Relaxed structures: Ba4Ni

In Ba4Ni, every Ni atom was replaced by Fe, Co, Pd or Pt. Each began in the structure of Ba4Ni, and the atoms and the lattice relaxed within its symmetry.

Ba4Ni (Pm-3m), relaxed in PBEsol (our DFT code):
{"group": "Pm-3m", "cell": {"a": 6.149}, "sites": [["Ba", "1a", 0, 0, 0], ["Ba", "3c", 0, 0.5, 0.5], ["Ni", "1b", 0.5, 0.5, 0.5]]}

Ba4Ni (Pm-3m), relaxed in MS-B86bl (VASP):
{"group": "Pm-3m", "cell": {"a": 6.393}, "sites": [["Ba", "1a", 0, 0, 0], ["Ba", "3c", 0, 0.5, 0.5], ["Ni", "1b", 0.5, 0.5, 0.5]]}

Ba4Ni (Pm-3m), relaxed in HISS (our DFT code):
{"group": "Pm-3m", "cell": {"a": 6.397}, "sites": [["Ba", "1a", 0, 0, 0], ["Ba", "3c", 0, 0.5, 0.5], ["Ni", "1b", 0.5, 0.5, 0.5]]}

Ba4Ni (Pm-3m), relaxed in HSE06 (our DFT code):
{"group": "Pm-3m", "cell": {"a": 6.381}, "sites": [["Ba", "1a", 0, 0, 0], ["Ba", "3c", 0, 0.5, 0.5], ["Ni", "1b", 0.5, 0.5, 0.5]]}

Ba4Ni (Pm-3m), relaxed in LDA (SIESTA):
{"group": "Pm-3m", "cell": {"a": 5.876}, "sites": [["Ba", "1a", 0, 0, 0], ["Ba", "3c", 0, 0.5, 0.5], ["Ni", "1b", 0.5, 0.5, 0.5]]}

Ba4Fe (Pm-3m), spin-polarized, relaxed in PBEsol (our DFT code):
{"group": "Pm-3m", "cell": {"a": 6.164}, "sites": [["Ba", "1a", 0, 0, 0], ["Ba", "3c", 0, 0.5, 0.5], ["Fe", "1b", 0.5, 0.5, 0.5]]}

Ba4Fe (Pm-3m), spin-polarized, relaxed in MS-B86bl (VASP):
{"group": "Pm-3m", "cell": {"a": 6.522}, "sites": [["Ba", "1a", 0, 0, 0], ["Ba", "3c", 0, 0.5, 0.5], ["Fe", "1b", 0.5, 0.5, 0.5]]}

Ba4Fe (Pm-3m), spin-polarized, relaxed in HISS (our DFT code):
{"group": "Pm-3m", "cell": {"a": 6.56}, "sites": [["Ba", "1a", 0, 0, 0], ["Ba", "3c", 0, 0.5, 0.5], ["Fe", "1b", 0.5, 0.5, 0.5]]}

Ba4Fe (Pm-3m), spin-polarized, relaxed in HSE06 (our DFT code):
{"group": "Pm-3m", "cell": {"a": 6.551}, "sites": [["Ba", "1a", 0, 0, 0], ["Ba", "3c", 0, 0.5, 0.5], ["Fe", "1b", 0.5, 0.5, 0.5]]}

Ba4Fe (Pm-3m), spin-polarized, relaxed in LDA (SIESTA) (doubtful):
{"group": "Pm-3m", "cell": {"a": 5.754}, "sites": [["Ba", "1a", 0, 0, 0], ["Ba", "3c", 0, 0.5, 0.5], ["Fe", "1b", 0.5, 0.5, 0.5]]}

Ba4Co (Pm-3m), relaxed in PBEsol (our DFT code):
{"group": "Pm-3m", "cell": {"a": 5.984}, "sites": [["Ba", "1a", 0, 0, 0], ["Ba", "3c", 0, 0.5, 0.5], ["Co", "1b", 0.5, 0.5, 0.5]]}

Ba4Co (Pm-3m), relaxed in MS-B86bl (VASP):
{"group": "Pm-3m", "cell": {"a": 6.294}, "sites": [["Ba", "1a", 0, 0, 0], ["Ba", "3c", 0, 0.5, 0.5], ["Co", "1b", 0.5, 0.5, 0.5]]}

Ba4Co (Pm-3m), relaxed in HISS (our DFT code):
{"group": "Pm-3m", "cell": {"a": 6.225}, "sites": [["Ba", "1a", 0, 0, 0], ["Ba", "3c", 0, 0.5, 0.5], ["Co", "1b", 0.5, 0.5, 0.5]]}

Ba4Co (Pm-3m), relaxed in HSE06 (our DFT code):
{"group": "Pm-3m", "cell": {"a": 6.228}, "sites": [["Ba", "1a", 0, 0, 0], ["Ba", "3c", 0, 0.5, 0.5], ["Co", "1b", 0.5, 0.5, 0.5]]}

Ba4Co (Pm-3m), relaxed in LDA (SIESTA):
{"group": "Pm-3m", "cell": {"a": 5.738}, "sites": [["Ba", "1a", 0, 0, 0], ["Ba", "3c", 0, 0.5, 0.5], ["Co", "1b", 0.5, 0.5, 0.5]]}

Ba4Pd (Pm-3m), relaxed in PBEsol (our DFT code):
{"group": "Pm-3m", "cell": {"a": 6.272}, "sites": [["Ba", "1a", 0, 0, 0], ["Ba", "3c", 0, 0.5, 0.5], ["Pd", "1b", 0.5, 0.5, 0.5]]}

Ba4Pd (Pm-3m), relaxed in MS-B86bl (VASP):
{"group": "Pm-3m", "cell": {"a": 6.495}, "sites": [["Ba", "1a", 0, 0, 0], ["Ba", "3c", 0, 0.5, 0.5], ["Pd", "1b", 0.5, 0.5, 0.5]]}

Ba4Pd (Pm-3m), relaxed in HISS (our DFT code):
{"group": "Pm-3m", "cell": {"a": 6.505}, "sites": [["Ba", "1a", 0, 0, 0], ["Ba", "3c", 0, 0.5, 0.5], ["Pd", "1b", 0.5, 0.5, 0.5]]}

Ba4Pd (Pm-3m), relaxed in HSE06 (our DFT code):
{"group": "Pm-3m", "cell": {"a": 6.483}, "sites": [["Ba", "1a", 0, 0, 0], ["Ba", "3c", 0, 0.5, 0.5], ["Pd", "1b", 0.5, 0.5, 0.5]]}

Ba4Pd (Pm-3m), relaxed in LDA (SIESTA):
{"group": "Pm-3m", "cell": {"a": 6.042}, "sites": [["Ba", "1a", 0, 0, 0], ["Ba", "3c", 0, 0.5, 0.5], ["Pd", "1b", 0.5, 0.5, 0.5]]}

Ba4Pt (Pm-3m), relaxed in PBEsol (our DFT code):
{"group": "Pm-3m", "cell": {"a": 6.232}, "sites": [["Ba", "1a", 0, 0, 0], ["Ba", "3c", 0, 0.5, 0.5], ["Pt", "1b", 0.5, 0.5, 0.5]]}

Ba4Pt (Pm-3m), relaxed in MS-B86bl (VASP):
{"group": "Pm-3m", "cell": {"a": 6.414}, "sites": [["Ba", "1a", 0, 0, 0], ["Ba", "3c", 0, 0.5, 0.5], ["Pt", "1b", 0.5, 0.5, 0.5]]}

Ba4Pt (Pm-3m), relaxed in HISS (our DFT code):
{"group": "Pm-3m", "cell": {"a": 6.431}, "sites": [["Ba", "1a", 0, 0, 0], ["Ba", "3c", 0, 0.5, 0.5], ["Pt", "1b", 0.5, 0.5, 0.5]]}

Ba4Pt (Pm-3m), relaxed in HSE06 (our DFT code):
{"group": "Pm-3m", "cell": {"a": 6.414}, "sites": [["Ba", "1a", 0, 0, 0], ["Ba", "3c", 0, 0.5, 0.5], ["Pt", "1b", 0.5, 0.5, 0.5]]}

Ba4Pt (Pm-3m), relaxed in LDA (SIESTA):
{"group": "Pm-3m", "cell": {"a": 6.063}, "sites": [["Ba", "1a", 0, 0, 0], ["Ba", "3c", 0, 0.5, 0.5], ["Pt", "1b", 0.5, 0.5, 0.5]]}

Ba4Pd (Pm-3m), held on the lattice of Ba4Ni, relaxed in r2SCAN (our DFT code):
{"group": "Pm-3m", "cell": {"a": 6.332}, "sites": [["Ba", "1a", 0, 0, 0], ["Ba", "3c", 0, 0.5, 0.5], ["Pd", "1b", 0.5, 0.5, 0.5]]}

Ba4Pd (Pm-3m), held on the lattice of Ba4Ni, relaxed in PBEsol (our DFT code):
{"group": "Pm-3m", "cell": {"a": 6.149}, "sites": [["Ba", "1a", 0, 0, 0], ["Ba", "3c", 0, 0.5, 0.5], ["Pd", "1b", 0.5, 0.5, 0.5]]}

Ba4Pd (Pm-3m), held on the lattice of Ba4Ni, relaxed in MS-B86bl (VASP):
{"group": "Pm-3m", "cell": {"a": 6.393}, "sites": [["Ba", "1a", 0, 0, 0], ["Ba", "3c", 0, 0.5, 0.5], ["Pd", "1b", 0.5, 0.5, 0.5]]}

Ba4Pd (Pm-3m), held on the lattice of Ba4Ni, relaxed in HISS (our DFT code):
{"group": "Pm-3m", "cell": {"a": 6.397}, "sites": [["Ba", "1a", 0, 0, 0], ["Ba", "3c", 0, 0.5, 0.5], ["Pd", "1b", 0.5, 0.5, 0.5]]}

Ba4Pd (Pm-3m), held on the lattice of Ba4Ni, relaxed in HSE06 (our DFT code):
{"group": "Pm-3m", "cell": {"a": 6.381}, "sites": [["Ba", "1a", 0, 0, 0], ["Ba", "3c", 0, 0.5, 0.5], ["Pd", "1b", 0.5, 0.5, 0.5]]}

Ba4Pd (Pm-3m), held on the lattice of Ba4Ni, relaxed in LDA (SIESTA):
{"group": "Pm-3m", "cell": {"a": 5.875}, "sites": [["Ba", "1a", 0, 0, 0], ["Ba", "3c", 0, 0.5, 0.5], ["Pd", "1b", 0.5, 0.5, 0.5]]}
